Relaxed structures: Cu2GeSe3

Shear strain was applied to Cu2GeSe3 between [100] and [010]. The strain is the decrease of the right angle between them, in hundredths of a radian. Only the atoms relaxed in the strained cells.

Cu2GeSe3 (Cc), relaxed in r2SCAN (VASP):
{"group": "Cc", "cell": {"a": 6.786, "b": 11.822, "c": 6.828, "beta": 109.18}, "sites": [["Cu", "4a", 0.4856, 0.2483, 0.9962], ["Cu", "4a", 0.4962, 0.4158, 0.498], ["Ge", "4a", 0.4743, 0.0871, 0.4785], ["Se", "4a", 0.104, 0.0848, 0.3699], ["Se", "4a", 0.1121, 0.2503, 0.8664], ["Se", "4a", 0.1167, 0.4152, 0.3666]]}

Cu2GeSe3 (Cc), relaxed in vdW-DF2 (VASP):
{"group": "Cc", "cell": {"a": 7.123, "b": 12.37, "c": 7.186, "beta": 109.5}, "sites": [["Cu", "4a", 0.4818, 0.2503, 0.996], ["Cu", "4a", 0.4993, 0.4177, 0.4973], ["Ge", "4a", 0.4766, 0.0872, 0.4814], ["Se", "4a", 0.102, 0.0853, 0.3667], ["Se", "4a", 0.111, 0.2482, 0.8641], ["Se", "4a", 0.1183, 0.4129, 0.37]]}

Cu2GeSe3 (Cc), +1.2% shear strain between [100] and [010], relaxed in r2SCAN (VASP):
12
Lattice="-3.4283 -5.9313 -0.0046 -3.3574 5.8905 -0.0045 2.2516 0.0136 -6.4462" pbc="T T T"
Se -1.178 -1.016 -4.085
Se -4.654 0.973 -4.07
Se -1.19 2.939 -4.087
Ge -2.387 1.017 -3.366
Cu -2.375 -2.942 -3.251
Cu -2.256 4.91 -3.241
Se -2.347 -2.973 -0.865
Se -2.296 0.982 -0.865
Se -5.794 -1.04 -0.846
Ge -3.527 -1.049 -0.143
Cu -3.444 -4.929 -0.019
Cu -3.463 2.92 -0.028

Cu2GeSe3 (Cc), +1.2% shear strain between [100] and [010], relaxed in PBEsol (VASP):
12
Lattice="-3.4098 -5.8937 0.0002 -3.3393 5.8532 0.0002 2.2484 0.0135 -6.416" pbc="T T T"
Se -1.171 2.947 -4.08
Se -1.151 -1.023 -4.047
Se -4.649 0.974 -4.047
Ge -2.368 1.015 -3.344
Cu -2.364 -2.91 -3.238
Cu -2.233 4.886 -3.212
Se -2.326 -2.981 -0.871
Se -5.786 -1.041 -0.839
Se -2.267 0.988 -0.842
Ge -3.506 -1.047 -0.136
Cu -3.418 -4.904 -0.005
Cu -3.45 2.889 -0.031

Cu2GeSe3 (Cc), +1.2% shear strain between [100] and [010], relaxed in vdW-DF2 (VASP):
12
Lattice="-3.5992 -6.2066 0.0068 -3.5248 6.1639 0.0066 2.3856 0.0142 -6.7784" pbc="T T T"
Se -1.221 -1.092 -4.263
Se -4.879 1.024 -4.28
Se -1.236 3.101 -4.307
Ge -2.483 1.065 -3.509
Cu -2.508 -3.106 -3.407
Cu -2.333 5.159 -3.4
Se -2.465 -3.134 -0.914
Se -6.088 -1.094 -0.891
Se -2.405 1.057 -0.88
Ge -3.694 -1.099 -0.119
Cu -3.594 -5.181 -0.011
Cu -3.662 3.08 -0.021

Cu2GeSe3 (Cc), +2.4% shear strain between [100] and [010], relaxed in r2SCAN (VASP):
12
Lattice="-3.4637 -5.9517 -0.0046 -3.322 5.8701 -0.0044 2.2516 0.0271 -6.4462" pbc="T T T"
Se -1.18 -1.028 -4.083
Se -4.648 0.944 -4.07
Se -1.176 2.924 -4.088
Ge -2.381 1.004 -3.366
Cu -2.395 -2.945 -3.253
Cu -2.22 4.904 -3.238
Se -2.363 -2.994 -0.866
Se -2.292 0.959 -0.867
Se -5.803 -1.079 -0.845
Ge -3.535 -1.07 -0.143
Cu -3.473 -4.942 -0.019
Cu -3.445 2.902 -0.03

Cu2GeSe3 (Cc), +2.4% shear strain between [100] and [010], relaxed in PBEsol (VASP):
12
Lattice="-3.445 -5.9139 0.0002 -3.3041 5.8329 0.0002 2.2484 0.027 -6.416" pbc="T T T"
Se -1.155 2.933 -4.08
Se -1.155 -1.037 -4.045
Se -4.642 0.943 -4.048
Ge -2.361 1.003 -3.345
Cu -2.383 -2.916 -3.236
Cu -2.201 4.879 -3.212
Se -2.342 -3.001 -0.871
Se -5.794 -1.078 -0.839
Se -2.263 0.967 -0.845
Ge -3.513 -1.066 -0.135
Cu -3.449 -4.917 -0.005
Cu -3.431 2.874 -0.032

Cu2GeSe3 (Cc), +2.4% shear strain between [100] and [010], relaxed in vdW-DF2 (VASP):
12
Lattice="-3.6364 -6.2279 0.0069 -3.4876 6.1426 0.0066 2.3856 0.0284 -6.7784" pbc="T T T"
Se -1.225 -1.105 -4.26
Se -4.872 0.992 -4.281
Se -1.218 3.087 -4.308
Ge -2.476 1.051 -3.51
Cu -2.528 -3.115 -3.405
Cu -2.299 5.15 -3.4
Se -2.482 -3.153 -0.912
Se -6.096 -1.132 -0.891
Se -2.4 1.036 -0.883
Ge -3.703 -1.119 -0.118
Cu -3.627 -5.194 -0.011
Cu -3.641 3.063 -0.023

Cu2GeSe3 (Cc), +3.6% shear strain between [100] and [010], relaxed in r2SCAN (VASP):
12
Lattice="-3.4991 -5.972 -0.0046 -3.2865 5.8498 -0.0044 2.2516 0.0407 -6.4462" pbc="T T T"
Se -1.185 -1.042 -4.081
Se -4.643 0.914 -4.072
Se -1.16 2.908 -4.087
Ge -2.377 0.991 -3.366
Cu -2.413 -2.952 -3.25
Cu -2.186 4.896 -3.239
Se -2.377 -3.013 -0.865
Se -2.288 0.938 -0.87
Se -5.811 -1.116 -0.845
Ge -3.544 -1.089 -0.142
Cu -3.504 -4.952 -0.02
Cu -3.423 2.888 -0.029

Cu2GeSe3 (Cc), +3.6% shear strain between [100] and [010], relaxed in PBEsol (VASP):
12
Lattice="-3.4803 -5.9342 0.0002 -3.2688 5.8127 0.0002 2.2484 0.0405 -6.416" pbc="T T T"
Se -1.141 2.919 -4.082
Se -1.159 -1.05 -4.042
Se -4.638 0.914 -4.048
Ge -2.356 0.99 -3.345
Cu -2.403 -2.921 -3.236
Cu -2.167 4.872 -3.21
Se -2.357 -3.022 -0.871
Se -5.801 -1.115 -0.838
Se -2.258 0.944 -0.847
Ge -3.521 -1.086 -0.134
Cu -3.478 -4.929 -0.004
Cu -3.411 2.859 -0.034

Cu2GeSe3 (Cc), +3.6% shear strain between [100] and [010], relaxed in vdW-DF2 (VASP):
12
Lattice="-3.6736 -6.2492 0.0069 -3.4504 6.1213 0.0065 2.3856 0.0426 -6.7784" pbc="T T T"
Se -1.231 -1.119 -4.257
Se -4.866 0.96 -4.281
Se -1.201 3.073 -4.31
Ge -2.469 1.037 -3.511
Cu -2.548 -3.125 -3.401
Cu -2.265 5.141 -3.4
Se -2.498 -3.172 -0.91
Se -6.104 -1.17 -0.892
Se -2.395 1.015 -0.887
Ge -3.712 -1.139 -0.117
Cu -3.66 -5.205 -0.012
Cu -3.619 3.046 -0.024
